Relaxed structures: Mg4IrCu2

Films of Mg4IrCu2 with (0001) faces were cut to different thicknesses. Each has the bulk's composition, and bare surfaces. Indices refer to the conventional cell of the ordered crystal (R-3m). The in-plane lattice was held at the bulk's, and all atoms relaxed.

Mg4IrCu2 (R-3m), relaxed in PBEsol:
{"group": "R-3m", "cell": {"a": 4.371, "c": 21.099}, "sites": [["Cu", "6c", 0, 0, 0.2583], ["Ir", "3a", 0, 0, 0], ["Mg", "6c", 0, 0, 0.1279], ["Mg", "6c", 0, 0, 0.38]]}

Mg4IrCu2 (R-3m), relaxed in r2SCAN+SOC:
{"group": "R-3m", "cell": {"a": 4.383, "c": 21.226}, "sites": [["Cu", "6c", 0, 0, 0.2575], ["Ir", "3a", 0, 0, 0], ["Mg", "6c", 0, 0, 0.1273], ["Mg", "6c", 0, 0, 0.3788]]}

The (0001) surface of Mg4IrCu2 (R-3m), 7.0 Å film, relaxed in r2SCAN:
7
Lattice="4.3809 0 0 -2.1904 3.794 0 0 0 18.3913" pbc="T T F"
Mg 0 2.529 6.552
Cu 0 0 7.619
Mg 2.19 1.265 8.231
Ir 0 2.529 9.196
Mg 0 0 10.16
Cu 2.19 1.265 10.772
Mg 0 2.529 11.84

The (0001) surface of Mg4IrCu2 (R-3m), 7.0 Å film, relaxed in PBEsol:
7
Lattice="4.3706 0 0 -2.1853 3.785 0 0 0 18.3913" pbc="T T F"
Mg 0 2.523 6.547
Cu 0 0 7.637
Mg 2.185 1.262 8.221
Ir 0 2.523 9.196
Mg 0 0 10.17
Cu 2.185 1.262 10.754
Mg 0 2.523 11.845

The (0001) surface of Mg4IrCu2 (R-3m), 7.0 Å film, relaxed in r2SCAN+SOC:
7
Lattice="4.3828 0 0 -2.1914 3.7956 0 0 0 18.3913" pbc="T T F"
Mg 0 2.53 6.552
Cu 0 0 7.626
Mg 2.191 1.265 8.227
Ir 0 2.53 9.196
Mg 0 0 10.164
Cu 2.191 1.265 10.765
Mg 0 2.53 11.839

The (0001) surface of Mg4IrCu2 (R-3m), 14.1 Å film, relaxed in r2SCAN:
14
Lattice="4.3809 0 0 -2.1904 3.794 0 0 0 25.4177" pbc="T T F"
Mg 0 2.529 6.525
Cu 0 0 7.601
Mg 2.19 1.265 8.226
Ir 0 2.529 9.172
Mg 0 0 10.154
Cu 2.19 1.265 10.787
Mg 0 2.529 11.879
Mg 2.19 1.265 13.539
Cu 0 2.529 14.631
Mg 0 0 15.264
Ir 2.19 1.265 16.246
Mg 0 2.529 17.192
Cu 0 0 17.817
Mg 2.19 1.265 18.892

The (0001) surface of Mg4IrCu2 (R-3m), 14.1 Å film, relaxed in PBEsol:
14
Lattice="4.3706 0 0 -2.1853 3.785 0 0 0 25.4177" pbc="T T F"
Mg 0 2.523 6.542
Cu 0 0 7.653
Mg 2.185 1.262 8.237
Ir 0 2.523 9.188
Mg 0 0 10.199
Cu 2.185 1.262 10.783
Mg 0 2.523 11.895
Mg 2.185 1.262 13.523
Cu 0 2.523 14.635
Mg 0 0 15.219
Ir 2.185 1.262 16.229
Mg 0 2.523 17.181
Cu 0 0 17.765
Mg 2.185 1.262 18.875

The (0001) surface of Mg4IrCu2 (R-3m), 14.1 Å film, relaxed in r2SCAN+SOC:
14
Lattice="4.3828 0 0 -2.1914 3.7956 0 0 0 25.4177" pbc="T T F"
Mg 0 2.53 6.527
Cu 0 0 7.61
Mg 2.191 1.265 8.224
Ir 0 2.53 9.171
Mg 0 0 10.162
Cu 2.191 1.265 10.784
Mg 0 2.53 11.88
Mg 2.191 1.265 13.538
Cu 0 2.53 14.634
Mg 0 0 15.256
Ir 2.191 1.265 16.247
Mg 0 2.53 17.193
Cu 0 0 17.808
Mg 2.191 1.265 18.89

The (0001) surface of Mg4IrCu2 (R-3m), 21.1 Å film, relaxed in r2SCAN:
21
Lattice="4.3809 0 0 -2.1904 3.794 0 0 0 32.4441" pbc="T T F"
Mg 0 2.529 6.49
Cu 0 0 7.572
Mg 2.19 1.265 8.194
Ir 0 2.529 9.123
Mg 0 0 10.121
Cu 2.19 1.265 10.758
Mg 0 2.529 11.842
Mg 2.19 1.265 13.517
Cu 0 2.529 14.61
Mg 0 0 15.26
Ir 2.19 1.265 16.222
Mg 0 2.529 17.184
Cu 0 0 17.834
Mg 2.19 1.265 18.927
Mg 0 0 20.602
Cu 2.19 1.265 21.686
Mg 0 2.529 22.323
Ir 0 0 23.321
Mg 2.19 1.265 24.25
Cu 0 2.529 24.872
Mg 0 0 25.955

The (0001) surface of Mg4IrCu2 (R-3m), 21.1 Å film, relaxed in PBEsol:
21
Lattice="4.3706 0 0 -2.1853 3.785 0 0 0 32.4441" pbc="T T F"
Mg 0 2.523 6.53
Cu 0 0 7.647
Mg 2.185 1.262 8.229
Ir 0 2.523 9.165
Mg 0 0 10.19
Cu 2.185 1.262 10.778
Mg 0 2.523 11.882
Mg 2.185 1.262 13.523
Cu 0 2.523 14.642
Mg 0 0 15.238
Ir 2.185 1.262 16.222
Mg 0 2.523 17.207
Cu 0 0 17.802
Mg 2.185 1.262 18.921
Mg 0 0 20.562
Cu 2.185 1.262 21.666
Mg 0 2.523 22.254
Ir 0 0 23.279
Mg 2.185 1.262 24.215
Cu 0 2.523 24.797
Mg 0 0 25.914

The (0001) surface of Mg4IrCu2 (R-3m), 21.1 Å film, relaxed in r2SCAN+SOC:
21
Lattice="4.3828 0 0 -2.1914 3.7956 0 0 0 32.4441" pbc="T T F"
Mg 0 2.53 6.498
Cu 0 0 7.587
Mg 2.191 1.265 8.199
Ir 0 2.53 9.129
Mg 0 0 10.135
Cu 2.191 1.265 10.759
Mg 0 2.53 11.847
Mg 2.191 1.265 13.518
Cu 0 2.53 14.615
Mg 0 0 15.256
Ir 2.191 1.265 16.222
Mg 0 2.53 17.188
Cu 0 0 17.829
Mg 2.191 1.265 18.926
Mg 0 0 20.597
Cu 2.191 1.265 21.685
Mg 0 2.53 22.309
Ir 0 0 23.315
Mg 2.191 1.265 24.245
Cu 0 2.53 24.857
Mg 0 0 25.946
